Relaxed structures: Cr2B3

Superlattices of Cr2B3 and Nb2B3 were built with (001) interfaces. Each has n planes of Cr and then n of Nb, and n was varied. Each stands free: its atoms and lattice relaxed, so the two kinds of layer share one in-plane lattice. The two pure crystals are given unstrained, in the same structure.

Nb2B3 (Cmcm), relaxed in PBEsol (VASP):
{"group": "Cmcm", "cell": {"a": 3.28, "b": 19.419, "c": 3.115}, "sites": [["B", "4c", 0, 0.3346, 0.25], ["B", "4c", 0, 0.3842, 0.75], ["B", "4c", 0, 0.477, 0.75], ["Nb", "4c", 0, 0.069, 0.75], ["Nb", "4c", 0, 0.2026, 0.25]]}
